Relaxed structures: YbAl3

The outermost plane of Al on both faces of a (311) film of YbAl3 was replaced by Ga, In or Pb. The film has 24 atoms in its cell. They relaxed, at the in-plane lattice that an earlier step gave it.

A (311) film of YbAl3, about 8 Å thick, relaxed in PBEsol:
24
Lattice="5.9097 0 0 -2.9548 9.8001 0 0 0 19.2997" pbc="T T F"
Yb 0 6.985 6.279
Al 1.599 1.849 6.556
Al 4.311 1.849 6.556
Al 2.955 7.292 6.618
Yb 2.955 4.423 7.477
Al -1.468 9.237 7.773
Al 1.468 9.237 7.773
Al 0 4.54 8.02
Yb 0 1.787 8.922
Al -1.539 6.672 9.006
Al 1.539 6.672 9.006
Al 2.955 1.802 9.095
Al 2.955 8.889 10.205
Al 1.539 4.019 10.293
Al 4.37 4.019 10.293
Yb 0 8.904 10.378
Al 0 6.151 11.279
Al 1.468 1.454 11.526
Al 4.441 1.454 11.526
Yb 2.955 6.268 11.823
Al 2.955 3.399 12.681
Al -1.599 8.842 12.743
Al 1.599 8.842 12.743
Yb 0 3.706 13.021

A (311) film of YbAl3, about 8 Å thick, relaxed in r2SCAN:
24
Lattice="5.9097 0 0 -2.9548 9.8001 0 0 0 19.2997" pbc="T T F"
Yb 0 7.037 6.279
Al 1.615 1.655 6.424
Al 4.294 1.655 6.424
Al 2.955 7.298 6.62
Yb 2.955 4.354 7.397
Al -1.501 9.21 7.859
Al 1.501 9.21 7.859
Al 0 4.666 8.147
Yb 0 1.837 8.82
Al 2.955 1.733 9.004
Al -1.592 6.7 9.016
Al 1.592 6.7 9.016
Al 1.592 3.991 10.283
Al 4.318 3.991 10.283
Al 2.955 8.958 10.295
Yb 0 8.854 10.48
Al 0 6.025 11.153
Al 1.501 1.481 11.441
Al 4.409 1.481 11.441
Yb 2.955 6.337 11.903
Al 2.955 3.393 12.68
Al -1.615 9.036 12.875
Al 1.615 9.036 12.875
Yb 0 3.654 13.02

A (311) film of YbAl3, about 8 Å thick, with Ga for the outermost Al, relaxed in PBEsol:
24
Lattice="5.9097 0 0 -2.9548 9.8001 0 0 0 19.74" pbc="T T F"
Yb 0 6.933 6.497
Ga 2.955 7.231 6.836
Ga 1.653 1.819 6.885
Ga 4.257 1.819 6.885
Yb 2.955 4.4 7.655
Al -1.479 9.189 7.94
Al 1.479 9.189 7.94
Al 0 4.537 8.254
Yb 0 1.765 9.155
Al -1.536 6.647 9.228
Al 1.536 6.647 9.228
Al 2.955 1.859 9.419
Al 2.955 8.832 10.321
Al 1.536 4.044 10.512
Al 4.373 4.044 10.512
Yb 0 8.926 10.585
Al 0 6.154 11.486
Al 1.479 1.502 11.8
Al 4.43 1.502 11.8
Yb 2.955 6.291 12.085
Ga 2.955 3.459 12.904
Ga -1.653 8.872 12.855
Ga 1.653 8.872 12.855
Yb 0 3.758 13.243

A (311) film of YbAl3, about 8 Å thick, with Ga for the outermost Al, relaxed in r2SCAN:
24
Lattice="5.9097 0 0 -2.9548 9.8001 0 0 0 19.74" pbc="T T F"
Yb 0 6.987 6.487
Ga 1.668 1.697 6.761
Ga 4.241 1.697 6.761
Ga 2.955 7.244 6.84
Yb 2.955 4.351 7.597
Al -1.5 9.186 8.013
Al 1.5 9.186 8.013
Al 0 4.654 8.368
Yb 0 1.814 9.048
Al -1.582 6.682 9.237
Al 1.582 6.682 9.237
Al 2.955 1.782 9.337
Al 2.955 8.909 10.403
Al 1.582 4.009 10.503
Al 4.327 4.009 10.503
Yb 0 8.877 10.692
Al 0 6.037 11.372
Al 1.5 1.505 11.727
Al 4.409 1.505 11.727
Yb 2.955 6.34 12.143
Ga 2.955 3.447 12.9
Ga -1.668 8.994 12.979
Ga 1.668 8.994 12.979
Yb 0 3.704 13.253

A (311) film of YbAl3, about 8 Å thick, with In for the outermost Al, relaxed in PBEsol:
24
Lattice="5.9097 0 0 -2.9548 9.8001 0 0 0 19.74" pbc="T T F"
In 1.51 1.777 6.385
In 4.399 1.777 6.385
Yb 0 6.951 6.5
In 2.955 7.437 6.553
Yb 2.955 4.423 7.658
Al -1.407 9.237 8.066
Al 1.407 9.237 8.066
Al 0 4.633 8.344
Yb 0 1.815 9.055
Al -1.574 6.71 9.241
Al 1.574 6.71 9.241
Al 2.955 1.741 9.254
Al 1.574 3.981 10.499
Al 4.336 3.981 10.499
Al 2.955 8.95 10.486
Yb 0 8.876 10.685
Al 0 6.058 11.396
Al 1.407 1.454 11.674
Al 4.503 1.454 11.674
Yb 2.955 6.268 12.082
In 2.955 3.254 13.187
Yb 0 3.74 13.24
In -1.51 8.914 13.355
In 1.51 8.914 13.355

A (311) film of YbAl3, about 8 Å thick, with In for the outermost Al, relaxed in r2SCAN:
24
Lattice="5.9097 0 0 -2.9548 9.8001 0 0 0 19.74" pbc="T T F"
In 1.515 1.658 6.3
In 4.395 1.658 6.3
Yb 0 6.977 6.482
In 2.955 7.45 6.548
Yb 2.955 4.382 7.632
Al -1.413 9.227 8.098
Al 1.413 9.227 8.098
Al 0 4.694 8.398
Yb 0 1.843 9.005
Al 2.955 1.711 9.241
Al -1.592 6.72 9.241
Al 1.592 6.72 9.241
Al 1.592 3.971 10.499
Al 4.318 3.971 10.499
Al 2.955 8.98 10.499
Yb 0 8.848 10.735
Al 0 5.997 11.342
Al 1.413 1.464 11.642
Al 4.497 1.464 11.642
Yb 2.955 6.309 12.108
In 2.955 3.241 13.192
Yb 0 3.714 13.258
In -1.515 9.033 13.44
In 1.515 9.033 13.44

A (311) film of YbAl3, about 8 Å thick, with Pb for the outermost Al, relaxed in PBEsol:
24
Lattice="5.9097 0 0 -2.9548 9.8001 0 0 0 19.74" pbc="T T F"
Pb 1.47 1.998 6.316
Pb 4.44 1.998 6.316
Yb 0 6.968 6.526
Pb 2.955 7.474 6.485
Yb 2.955 4.496 7.749
Al -1.406 9.345 7.98
Al 1.406 9.345 7.98
Al 0 4.528 8.223
Yb 0 1.77 9.233
Al 2.955 1.803 9.278
Al -1.525 6.696 9.259
Al 1.525 6.696 9.259
Al 1.525 3.995 10.481
Al 4.385 3.995 10.481
Yb 0 8.921 10.507
Al 2.955 8.888 10.462
Al 0 6.163 11.517
Al 1.406 1.346 11.76
Al 4.504 1.346 11.76
Yb 2.955 6.195 11.991
Yb 0 3.723 13.214
Pb 2.955 3.217 13.255
Pb -1.47 8.693 13.424
Pb 1.47 8.693 13.424

A (311) film of YbAl3, about 8 Å thick, with Pb for the outermost Al, relaxed in r2SCAN:
24
Lattice="5.9097 0 0 -2.9548 9.8001 0 0 0 19.74" pbc="T T F"
Pb 1.473 1.922 6.256
Pb 4.437 1.922 6.256
Yb 0 6.975 6.491
Pb 2.955 7.479 6.465
Yb 2.955 4.462 7.722
Al -1.403 9.331 7.994
Al 1.403 9.331 7.994
Al 0 4.594 8.285
Yb 0 1.791 9.194
Al 2.955 1.781 9.291
Al -1.543 6.701 9.252
Al 1.543 6.701 9.252
Al 2.955 8.91 10.449
Al 1.543 3.99 10.488
Al 4.367 3.99 10.488
Yb 0 8.9 10.546
Al 0 6.097 11.455
Al 1.403 1.36 11.746
Al 4.507 1.36 11.746
Yb 2.955 6.229 12.018
Yb 0 3.716 13.249
Pb 2.955 3.212 13.275
Pb -1.473 8.769 13.484
Pb 1.473 8.769 13.484
